Relaxed structures: BaAuGe

In BaAuGe, every Au atom was replaced by Cu, Zn or Cd. Each began in the structure of BaAuGe, and the atoms and the lattice relaxed within its symmetry.

BaAuGe (P63/mmc), relaxed in LDA (GPAW):
{"group": "P6_3/mmc", "cell": {"a": 4.389, "c": 9.577}, "sites": [["Au", "2c", "1/3", "2/3", 0.25], ["Ba", "2a", 0, 0, 0], ["Ge", "2d", "1/3", "2/3", 0.75]]}

BaCuGe (P63/mmc), relaxed in PBEsol (our DFT code):
{"group": "P6_3/mmc", "cell": {"a": 4.212, "c": 9.763}, "sites": [["Ba", "2a", 0, 0, 0], ["Cu", "2c", "1/3", "2/3", 0.25], ["Ge", "2d", "1/3", "2/3", 0.75]]}

BaCuGe (P63/mmc), relaxed in LDA (GPAW):
{"group": "P6_3/mmc", "cell": {"a": 4.168, "c": 9.702}, "sites": [["Ba", "2a", 0, 0, 0], ["Cu", "2c", "1/3", "2/3", 0.25], ["Ge", "2d", "1/3", "2/3", 0.75]]}

BaZnGe (P63/mmc), relaxed in LDA (GPAW):
{"group": "P6_3/mmc", "cell": {"a": 4.316, "c": 9.596}, "sites": [["Ba", "2a", 0, 0, 0], ["Ge", "2d", "1/3", "2/3", 0.75], ["Zn", "2c", "1/3", "2/3", 0.25]]}

BaCdGe (P63/mmc), unstable to distortion according to a learned potential, relaxed in r2SCAN (our DFT code):
{"group": "P6_3/mmc", "cell": {"a": 4.7, "c": 9.601}, "sites": [["Ba", "2a", 0, 0, 0], ["Cd", "2c", "1/3", "2/3", 0.25], ["Ge", "2d", "1/3", "2/3", 0.75]]}

BaCdGe (P63/mmc), unstable to distortion according to a learned potential, relaxed in PBEsol (our DFT code):
{"group": "P6_3/mmc", "cell": {"a": 4.653, "c": 9.406}, "sites": [["Ba", "2a", 0, 0, 0], ["Cd", "2c", "1/3", "2/3", 0.25], ["Ge", "2d", "1/3", "2/3", 0.75]]}

BaCdGe (P63/mmc), unstable to distortion according to a learned potential, relaxed in LDA (GPAW):
{"group": "P6_3/mmc", "cell": {"a": 4.577, "c": 9.404}, "sites": [["Ba", "2a", 0, 0, 0], ["Cd", "2c", "1/3", "2/3", 0.25], ["Ge", "2d", "1/3", "2/3", 0.75]]}

BaCdGe (P63/mmc), held on the lattice of BaAuGe, relaxed in r2SCAN (our DFT code):
{"group": "P6_3/mmc", "cell": {"a": 4.457, "c": 9.849}, "sites": [["Ba", "2a", 0, 0, 0], ["Cd", "2c", "1/3", "2/3", 0.25], ["Ge", "2d", "1/3", "2/3", 0.75]]}

BaCdGe (P63/mmc), held on the lattice of BaAuGe, relaxed in PBEsol (our DFT code):
{"group": "P6_3/mmc", "cell": {"a": 4.423, "c": 9.648}, "sites": [["Ba", "2a", 0, 0, 0], ["Cd", "2c", "1/3", "2/3", 0.25], ["Ge", "2d", "1/3", "2/3", 0.75]]}

BaCdGe (P63/mmc), held on the lattice of BaAuGe, relaxed in LDA (GPAW):
{"group": "P6_3/mmc", "cell": {"a": 4.389, "c": 9.577}, "sites": [["Ba", "2a", 0, 0, 0], ["Cd", "2c", "1/3", "2/3", 0.25], ["Ge", "2d", "1/3", "2/3", 0.75]]}
